Relaxed structures: InGaP2

In InGaP2, every P atom was replaced by As or Bi. Each began in the structure of InGaP2, and the atoms and the lattice relaxed within its symmetry.

InGaP2 (P3m1), relaxed in BEEF-vdW (VASP):
{"group": "P3m1", "cell": {"a": 4.053, "c": 6.707}, "sites": [["Ga", "1a", 0, 0, 0.9962], ["In", "1b", "1/3", "2/3", 0.4953], ["P", "1a", 0, 0, 0.6395], ["P", "1b", "1/3", "2/3", 0.109]]}

InGaP2 (P3m1), relaxed in revPBE0 (VASP):
{"group": "P3m1", "cell": {"a": 4.02, "c": 6.638}, "sites": [["Ga", "1a", 0, 0, 0.9967], ["In", "1b", "1/3", "2/3", 0.4954], ["P", "1a", 0, 0, 0.6387], ["P", "1b", "1/3", "2/3", 0.1092]]}

InGaP2 (P3m1), relaxed in optB88-vdW (SIESTA):
{"group": "P3m1", "cell": {"a": 4.065, "c": 6.729}, "sites": [["Ga", "1a", 0, 0, 0.9966], ["In", "1b", "1/3", "2/3", 0.495], ["P", "1a", 0, 0, 0.639], ["P", "1b", "1/3", "2/3", 0.1094]]}

InGaAs2 (P3m1), relaxed in BEEF-vdW (VASP):
{"group": "P3m1", "cell": {"a": 4.234, "c": 7.008}, "sites": [["As", "1a", 0, 0, 0.6382], ["As", "1b", "1/3", "2/3", 0.1098], ["Ga", "1a", 0, 0, 0.9967], ["In", "1b", "1/3", "2/3", 0.4953]]}

InGaAs2 (P3m1), relaxed in revPBE0 (VASP):
{"group": "P3m1", "cell": {"a": 4.169, "c": 6.882}, "sites": [["As", "1a", 0, 0, 0.6375], ["As", "1b", "1/3", "2/3", 0.11], ["Ga", "1a", 0, 0, 0.9965], ["In", "1b", "1/3", "2/3", 0.496]]}

InGaAs2 (P3m1), relaxed in optB88-vdW (SIESTA):
{"group": "P3m1", "cell": {"a": 4.221, "c": 6.985}, "sites": [["As", "1a", 0, 0, 0.638], ["As", "1b", "1/3", "2/3", 0.11], ["Ga", "1a", 0, 0, 0.9969], ["In", "1b", "1/3", "2/3", 0.4951]]}

InGaBi2 (P3m1), relaxed in LDA (GPAW):
{"group": "P3m1", "cell": {"a": 4.538, "c": 7.487}, "sites": [["Bi", "1a", 0, 0, 0.6363], ["Bi", "1b", "1/3", "2/3", 0.1105], ["Ga", "1a", 0, 0, 0.999], ["In", "1b", "1/3", "2/3", 0.4943]]}

InGaBi2 (P3m1), relaxed in BEEF-vdW (VASP):
{"group": "P3m1", "cell": {"a": 4.742, "c": 7.834}, "sites": [["Bi", "1a", 0, 0, 0.6359], ["Bi", "1b", "1/3", "2/3", 0.111], ["Ga", "1a", 0, 0, 0.9982], ["In", "1b", "1/3", "2/3", 0.495]]}

InGaBi2 (P3m1), relaxed in optB88-vdW (SIESTA):
{"group": "P3m1", "cell": {"a": 4.693, "c": 7.768}, "sites": [["Bi", "1a", 0, 0, 0.6359], ["Bi", "1b", "1/3", "2/3", 0.1115], ["Ga", "1a", 0, 0, 0.9981], ["In", "1b", "1/3", "2/3", 0.4945]]}

InGaAs2 (P3m1), held on the lattice of InGaP2, relaxed in r2SCAN (VASP):
{"group": "P3m1", "cell": {"a": 4.001, "c": 6.62}, "sites": [["As", "1a", 0, 0, 0.6407], ["As", "1b", "1/3", "2/3", 0.1081], ["Ga", "1a", 0, 0, 0.9986], ["In", "1b", "1/3", "2/3", 0.4925]]}

InGaAs2 (P3m1), held on the lattice of InGaP2, relaxed in PBEsol (VASP):
{"group": "P3m1", "cell": {"a": 3.986, "c": 6.594}, "sites": [["As", "1a", 0, 0, 0.6408], ["As", "1b", "1/3", "2/3", 0.1078], ["Ga", "1a", 0, 0, 0.9994], ["In", "1b", "1/3", "2/3", 0.4921]]}

InGaAs2 (P3m1), held on the lattice of InGaP2, relaxed in LDA (GPAW):
{"group": "P3m1", "cell": {"a": 3.964, "c": 6.552}, "sites": [["As", "1a", 0, 0, 0.639], ["As", "1b", "1/3", "2/3", 0.1093], ["Ga", "1a", 0, 0, 0.9992], ["In", "1b", "1/3", "2/3", 0.4926]]}

InGaAs2 (P3m1), held on the lattice of InGaP2, relaxed in BEEF-vdW (VASP):
{"group": "P3m1", "cell": {"a": 4.053, "c": 6.707}, "sites": [["As", "1a", 0, 0, 0.6405], ["As", "1b", "1/3", "2/3", 0.1082], ["Ga", "1a", 0, 0, 0.9988], ["In", "1b", "1/3", "2/3", 0.4925]]}

InGaAs2 (P3m1), held on the lattice of InGaP2, relaxed in SCAN (VASP):
{"group": "P3m1", "cell": {"a": 3.995, "c": 6.603}, "sites": [["As", "1a", 0, 0, 0.6401], ["As", "1b", "1/3", "2/3", 0.1087], ["Ga", "1a", 0, 0, 0.9986], ["In", "1b", "1/3", "2/3", 0.4926]]}

InGaAs2 (P3m1), held on the lattice of InGaP2, relaxed in optB88-vdW (SIESTA):
{"group": "P3m1", "cell": {"a": 4.065, "c": 6.729}, "sites": [["As", "1a", 0, 0, 0.6399], ["As", "1b", "1/3", "2/3", 0.1088], ["Ga", "1a", 0, 0, 0.9986], ["In", "1b", "1/3", "2/3", 0.4927]]}
